Relaxed structures: PbF2

In PbF2, every F atom was replaced by Cl or Br. Each began in the structure of PbF2, and the atoms and the lattice relaxed within its symmetry.

PbF2 (Pnma), relaxed in WC (SIESTA):
{"group": "Pnma", "cell": {"a": 6.403, "b": 3.867, "c": 7.667}, "sites": [["F", "4c", 0.0261, 0.75, 0.6587], ["F", "4c", 0.1413, 0.75, 0.0675], ["Pb", "4c", 0.2448, 0.75, 0.391]]}

PbBr2 (Pnma), relaxed in WC (SIESTA):
{"group": "Pnma", "cell": {"a": 7.935, "b": 4.722, "c": 9.588}, "sites": [["Br", "4c", 0.0158, 0.75, 0.6631], ["Br", "4c", 0.1413, 0.75, 0.0816], ["Pb", "4c", 0.2346, 0.75, 0.4075]]}
